Relaxed structures: CdHg2S3

Films of CdHg2S3 with (100) faces were cut to different thicknesses. Each has the bulk's composition, and bare surfaces. Indices refer to the conventional cell of the ordered crystal (Imm2). On the cubic axes of the simpler crystal in which Cd and Hg aren't told apart, (100) is of the type {110}. The in-plane lattice was held at the bulk's, and all atoms relaxed.

CdHg2S3 (Imm2), relaxed in HSE06:
{"group": "Imm2", "cell": {"a": 4.184, "b": 12.537, "c": 5.904}, "sites": [["Cd", "2b", 0, 0.5, 0.9989], ["Hg", "4d", 0, 0.1665, 0.0003], ["S", "2a", 0, 0, 0.2526], ["S", "4d", 0, 0.3341, 0.2489]]}

The (100) surface of CdHg2S3 (Imm2), 4.1 Å film, relaxed in HSE06:
12
Lattice="12.5374 0 0 0 5.904 0 0 0 15.074" pbc="T T F"
S 2.098 4.212 6.323
S 6.269 4.235 6.345
S 10.439 4.212 6.323
Cd 0 3.175 7.15
Hg 4.189 3.153 7.179
Hg 8.348 3.153 7.179
Hg 2.079 0.201 7.895
Cd 6.269 0.223 7.924
Hg 10.458 0.201 7.895
S 0 1.283 8.729
S 4.17 1.26 8.751
S 8.367 1.26 8.751

The (100) surface of CdHg2S3 (Imm2), 4.1 Å film, relaxed in PBEsol:
12
Lattice="12.4271 0 0 0 5.8512 0 0 0 15.074" pbc="T T F"
S 2.078 4.171 6.305
S 6.214 4.201 6.336
S 10.349 4.171 6.305
Cd 0 3.15 7.163
Hg 4.152 3.124 7.197
Hg 8.275 3.124 7.197
Hg 2.062 0.198 7.877
Cd 6.214 0.224 7.911
Hg 10.365 0.198 7.877
S 0 1.276 8.738
S 4.136 1.246 8.769
S 8.291 1.246 8.769

The (100) surface of CdHg2S3 (Imm2), 4.1 Å film, relaxed in r2SCAN:
12
Lattice="12.5388 0 0 0 5.9024 0 0 0 15.074" pbc="T T F"
S 2.101 4.204 6.299
S 6.269 4.243 6.337
S 10.437 4.204 6.299
Hg 4.195 3.15 7.202
Hg 8.344 3.15 7.202
Cd 0 3.183 7.153
Hg 2.075 0.199 7.872
Cd 6.269 0.232 7.921
Hg 10.464 0.199 7.872
S 0 1.292 8.737
S 4.168 1.253 8.775
S 8.371 1.253 8.775

The (100) surface of CdHg2S3 (Imm2), 6.2 Å film, relaxed in HSE06:
18
Lattice="12.5374 0 0 0 5.904 0 0 0 17.1481" pbc="T T F"
S 2.065 4.375 6.347
S 10.472 4.375 6.347
S 6.269 4.41 6.386
Cd 0 3.115 6.846
Hg 4.179 3.217 6.87
Hg 8.359 3.217 6.87
S 0 1.306 8.574
S 4.156 1.319 8.574
S 8.382 1.319 8.574
Hg 2.085 5.639 8.574
Hg 10.453 5.639 8.574
Cd 6.269 5.779 8.574
Cd 0 3.115 10.302
Hg 4.179 3.217 10.278
Hg 8.359 3.217 10.278
S 2.065 4.375 10.801
S 6.269 4.41 10.762
S 10.472 4.375 10.801

The (100) surface of CdHg2S3 (Imm2), 6.2 Å film, relaxed in PBEsol:
18
Lattice="12.4271 0 0 0 5.8512 0 0 0 17.1481" pbc="T T F"
S 2.045 4.348 6.337
S 10.382 4.348 6.337
S 6.214 4.385 6.387
Cd 0 3.109 6.896
Hg 4.141 3.196 6.919
Hg 8.286 3.196 6.919
S 0 1.282 8.574
S 4.116 1.284 8.574
S 8.311 1.284 8.574
Hg 2.06 5.555 8.574
Hg 10.368 5.555 8.574
Cd 6.214 5.703 8.574
Hg 4.141 3.196 10.229
Hg 8.286 3.196 10.229
Cd 0 3.109 10.252
S 2.045 4.348 10.811
S 10.382 4.348 10.811
S 6.214 4.385 10.761

The (100) surface of CdHg2S3 (Imm2), 6.2 Å film, relaxed in r2SCAN:
18
Lattice="12.5388 0 0 0 5.9024 0 0 0 17.1481" pbc="T T F"
S 2.061 4.381 6.322
S 10.478 4.381 6.322
S 6.269 4.426 6.378
Cd 0 3.122 6.863
Hg 4.181 3.227 6.893
Hg 8.358 3.227 6.893
S 0 1.303 8.574
S 4.148 1.305 8.574
S 8.391 1.305 8.574
Hg 2.074 5.593 8.574
Hg 10.464 5.593 8.574
Cd 6.269 5.778 8.574
Cd 0 3.122 10.285
Hg 4.181 3.227 10.255
Hg 8.358 3.227 10.255
S 2.061 4.381 10.827
S 6.269 4.426 10.77
S 10.478 4.381 10.827

The (100) surface of CdHg2S3 (Imm2), 8.3 Å film, relaxed in HSE06:
24
Lattice="12.5374 0 0 0 5.904 0 0 0 19.2221" pbc="T T F"
S 2.096 4.303 6.295
S 10.441 4.303 6.295
S 6.269 4.38 6.329
Cd 0 3.202 7.014
Hg 4.215 3.205 7.035
Hg 8.322 3.205 7.035
Hg 2.131 5.887 8.208
Hg 10.406 5.887 8.208
Cd 6.269 5.83 8.388
S 0 1.35 8.67
S 4.188 1.364 8.705
S 8.35 1.364 8.705
S 2.081 4.316 10.517
S 10.456 4.316 10.517
S 6.269 4.302 10.552
Cd 0 2.878 10.834
Hg 4.137 2.935 11.015
Hg 8.4 2.935 11.015
Cd 6.269 0.25 12.208
Hg 2.053 0.253 12.187
Hg 10.484 0.253 12.187
S 0 1.428 12.893
S 4.172 1.351 12.927
S 8.365 1.351 12.927

The (100) surface of CdHg2S3 (Imm2), 8.3 Å film, relaxed in PBEsol:
24
Lattice="12.4271 0 0 0 5.8512 0 0 0 19.2221" pbc="T T F"
S 2.069 4.27 6.305
S 6.214 4.346 6.334
S 10.358 4.27 6.305
Cd 0 3.188 7.086
Hg 4.17 3.195 7.085
Hg 8.257 3.195 7.085
Hg 2.106 5.812 8.244
Hg 10.321 5.812 8.244
Cd 6.214 5.769 8.385
S 0 1.333 8.707
S 4.155 1.346 8.729
S 8.272 1.346 8.729
S 2.058 4.271 10.493
S 6.214 4.259 10.515
S 10.369 4.271 10.493
Cd 0 2.844 10.837
Hg 4.107 2.887 10.978
Hg 8.32 2.887 10.978
Hg 2.044 0.269 12.137
Cd 6.214 0.263 12.136
Hg 10.384 0.269 12.137
S 4.145 1.345 12.917
S 8.282 1.345 12.917
S 0 1.421 12.888

The (100) surface of CdHg2S3 (Imm2), 8.3 Å film, relaxed in r2SCAN:
24
Lattice="12.5388 0 0 0 5.9024 0 0 0 19.2221" pbc="T T F"
S 2.101 4.276 6.271
S 10.438 4.276 6.271
S 6.269 4.393 6.325
Cd 0 3.22 7.059
Hg 4.232 3.207 7.092
Hg 8.307 3.207 7.092
Hg 2.15 0.005 8.136
Hg 10.388 0.005 8.136
Cd 6.269 5.826 8.393
S 0 1.335 8.679
S 4.19 1.356 8.749
S 8.348 1.356 8.749
S 2.079 4.307 10.473
S 6.269 4.286 10.544
S 10.46 4.307 10.473
Cd 0 2.875 10.829
Hg 4.119 2.957 11.086
Hg 8.42 2.957 11.086
Hg 2.038 0.256 12.13
Hg 10.501 0.256 12.13
Cd 6.269 0.269 12.164
S 0 1.442 12.897
S 4.169 1.325 12.951
S 8.37 1.325 12.951

The (100) surface of CdHg2S3 (Imm2), 10.4 Å film, relaxed in HSE06:
30
Lattice="12.5374 0 0 0 5.904 0 0 0 21.2962" pbc="T T F"
S 2.078 4.397 6.313
S 10.459 4.397 6.313
S 6.269 4.446 6.357
Cd 0 3.206 6.914
Hg 4.189 3.268 6.93
Hg 8.348 3.268 6.93
Hg 2.089 5.77 8.431
Hg 10.448 5.77 8.431
Cd 6.269 5.815 8.5
S 0 1.373 8.586
S 4.175 1.37 8.575
S 8.362 1.37 8.575
Cd 0 2.869 10.648
Hg 4.156 2.898 10.648
Hg 8.382 2.898 10.648
S 2.069 4.378 10.648
S 6.269 4.378 10.648
S 10.469 4.378 10.648
S 0 1.373 12.711
S 4.175 1.37 12.721
S 8.362 1.37 12.721
Cd 6.269 5.815 12.797
Hg 2.089 5.77 12.865
Hg 10.448 5.77 12.865
Cd 0 3.206 14.382
Hg 4.189 3.268 14.367
Hg 8.348 3.268 14.367
S 6.269 4.446 14.939
S 2.078 4.397 14.983
S 10.459 4.397 14.983

The (100) surface of CdHg2S3 (Imm2), 10.4 Å film, relaxed in PBEsol:
30
Lattice="12.4271 0 0 0 5.8512 0 0 0 21.2962" pbc="T T F"
S 2.057 4.365 6.322
S 10.37 4.365 6.322
S 6.214 4.419 6.378
Cd 0 3.203 6.988
Hg 4.15 3.252 6.998
Hg 8.277 3.252 6.998
Hg 2.067 5.702 8.445
Hg 10.36 5.702 8.445
Cd 6.214 5.752 8.516
S 4.138 1.344 8.6
S 8.289 1.344 8.6
S 0 1.355 8.611
Cd 0 2.84 10.648
Hg 4.121 2.869 10.648
Hg 8.306 2.869 10.648
S 2.046 4.337 10.648
S 6.214 4.342 10.648
S 10.381 4.337 10.648
S 4.138 1.344 12.696
S 8.289 1.344 12.696
S 0 1.355 12.685
Cd 6.214 5.752 12.78
Hg 2.067 5.702 12.851
Hg 10.36 5.702 12.851
Cd 0 3.203 14.308
Hg 4.15 3.252 14.298
Hg 8.277 3.252 14.298
S 6.214 4.419 14.918
S 2.057 4.365 14.974
S 10.37 4.365 14.974

The (100) surface of CdHg2S3 (Imm2), 10.4 Å film, relaxed in r2SCAN:
30
Lattice="12.5388 0 0 0 5.9024 0 0 0 21.2962" pbc="T T F"
S 2.077 4.396 6.286
S 10.461 4.396 6.286
S 6.269 4.463 6.348
Cd 0 3.223 6.937
Hg 4.194 3.279 6.957
Hg 8.345 3.279 6.957
Hg 2.086 5.752 8.414
Hg 10.453 5.752 8.414
Cd 6.269 5.808 8.504
S 0 1.373 8.587
S 4.175 1.359 8.579
S 8.364 1.359 8.579
Cd 0 2.86 10.648
Hg 4.146 2.899 10.648
Hg 8.392 2.899 10.648
S 2.058 4.379 10.648
S 6.269 4.376 10.648
S 10.48 4.379 10.648
S 0 1.373 12.71
S 4.175 1.359 12.717
S 8.364 1.359 12.717
Cd 6.269 5.808 12.792
Hg 2.086 5.752 12.882
Hg 10.453 5.752 12.882
Hg 4.194 3.279 14.339
Hg 8.345 3.279 14.339
Cd 0 3.223 14.36
S 6.269 4.463 14.948
S 2.077 4.396 15.01
S 10.461 4.396 15.01
